Monoclinic Pt3Ni4Sn from first principles

This crystal was modelled from Pt3Pd4Sn (C2/m) by replacing Pd by Ni.

r2SCAN: meta-GGA DFT, gave the structure
HSE06: hybrid DFT, at the r2SCAN geometry
PBEsol: plane-wave DFT, relaxed for itself
PET-OMat-S: machine-learned potential, relaxed for itself

Computing times, on virtual CPUs of a shared AMD EPYC server
Method | k-points | One run
r2SCAN | 11×11×6 | 3.5 min on 1 CPU
PBEsol | 11×11×6 | 2.4 min on 1 CPU
r2SCAN+rVV10 | 11×11×6 | 2 min on 1 CPU
HSE06 | 9×9×5 | 3.2 min on 8 CPUs
HSE12s | 9×9×5 | 2 min on 8 CPUs
PET-OMat-S | n/a | under 1 s on 1 CPU
One run is the wall time to compute the 8-atom cell from scratch, at fixed geometry with those k-points, plus any analysis of its bands, orbitals and charges, which differs between methods.

The properties listed below are for a state with no moment on Ni. HSE06 tends to make a metal's bands too wide and its moments too large, so a GGA is often nearer to measurement. The density of states is a broadened average over interpolated bands, and can be 20% or more from the value at the Fermi level itself.

The crystal is monoclinic (C2/m). Its primitive cell in POSCAR format:
Pt3Ni4Sn
1.0
4.0621 -1.939 -0.1143
4.0621 1.939 -0.1143
-3.4935 0 6.9026
Ni Sn Pt
4 1 3
Direct
0.2465 0.2465 0.3667
0.7535 0.7535 0.6333
0.2517 0.2517 0.8784
0.7483 0.7483 0.1216
0 0 0.5
0 0 0
0.501 0.501 0.2492
0.499 0.499 0.7508

Property | Method and value
Formation energy (eV/atom) | r2SCAN gives −0.137, PBEsol gives −0.171, PET-OMat-S gives −0.165
Volume per atom (Å³) | r2SCAN gives 13.40, PBEsol gives 13.23, PET-OMat-S gives 13.75
Bulk modulus (GPa) | PET-OMat-S gives 191
Density of states at E_F (states/eV per atom) | r2SCAN gives 1.21, HSE06 gives 0.69, PBEsol gives 1.38
Highest phonon at Γ (cm⁻¹) | PBEsol gives 244, PET-OMat-S gives 228

It has no band gap in r2SCAN, and the states at the Fermi level are mainly Ni d and Pt d. It has none in HSE06 or HSE12s either.

At 0 K, PBEsol finds no imaginary vibration at the zone centre.